Crystal record: Hf2ZrV3N6 (P-62m)

Hf2ZrV3N6 was built from ZrMoN2 (P-6m2; itself made from NbN by substitution) by replacing 66.7% of the Zr by Hf in an ordered pattern, then replacing Mo by V.

Method
VASP relaxed the cell in r2SCAN, with PBE PAW potentials (N, V_sv, Zr_sv, Hf_pv), a 520 eV cutoff, Gaussian smearing of 0.1 eV. That geometry also served for the hybrid HSE06 (VASP). A copy was also relaxed with PBEsol (Quantum ESPRESSO) and the machine-learned potential PET-OMat-S.

Computing times, on virtual CPUs of a shared AMD EPYC server
Method | k-points | One run
r2SCAN (VASP) | 8×8×6 | not given
r2SCAN (GPAW) | 8×8×6 | 9.8 min on 8 CPUs
PBEsol (Quantum ESPRESSO) | 8×8×6 | not given
MS-B86bl (VASP) | 8×8×6 | not given
TPSS (VASP) | 8×8×6 | not given
HSE06 (VASP) | 8×8×6 | not given
HSEsol (VASP) | 8×8×6 | not given
PET-OMat-S | n/a | under 1 s on 1 CPU
PBEsol+DMFT (w2dynamics) | 10×10×8 | not given
One run is the wall time to compute the 12-atom cell from scratch, at fixed geometry with those k-points, plus any analysis of its bands, orbitals and charges, which differs between methods. HSE06 (VASP) takes its exact exchange from every second k-point along each axis. HSEsol (VASP) takes its exact exchange from every second k-point along each axis. DMFT's k-points and times are for primitive cells, which can have fewer atoms, and one run covers its bands and all the iterations of its loop.

HSE06 tends to make a metal's bands too wide and its moments too large, so a GGA is often nearer to measurement. The density of states is a broadened average over interpolated bands, and can be 20% or more from the value at the Fermi level itself.

Properties
Property | r2SCAN | HSE06 | PBEsol | PET-OMat-S
Formation energy (eV/atom) | −1.329 | n/a | −1.337 | −1.219
Volume per atom (Å³) | 10.29 | n/a | 10.08 | 10.26
Bulk modulus (GPa) | n/a | n/a | n/a | 280
Density of states within 0.4 eV of E_F (states/eV per atom) | 0.50 | 0.38 | 0.51 | n/a

It has no band gap in r2SCAN, and the states at the Fermi level are mainly V d and Hf d. It has none in HSE06 or HSEsol either. Local-orbital LDA in the program SIESTA disagrees on the formation energy, giving −1.765 eV/atom. Dynamical mean-field theory (PBEsol+DMFT in w2dynamics; U = 5.8 eV and J = 0.64 eV on V d; a static U of 6 eV on N p) describes the paramagnet at 600 K. Such results depend on U and J, and some true Mott insulators stay metals. The paramagnet is a Fermi liquid. It has a mass enhancement of 1.1 and no large unscreened d moment.

Stability
At 0 K, PET-OMat-S finds no imaginary vibration in a supercell of 48 atoms.

Structure
The crystal is hexagonal, P-62m (No. 189), with a = 5.073 Å, c = 5.538 Å. Its sites are N 6i (0, 0.6628, 0.230); Hf 2d (1/3, 2/3, 1/2); Zr 1b (0, 0, 1/2); V 2c (1/3, 2/3, 0), 1a (0, 0, 0).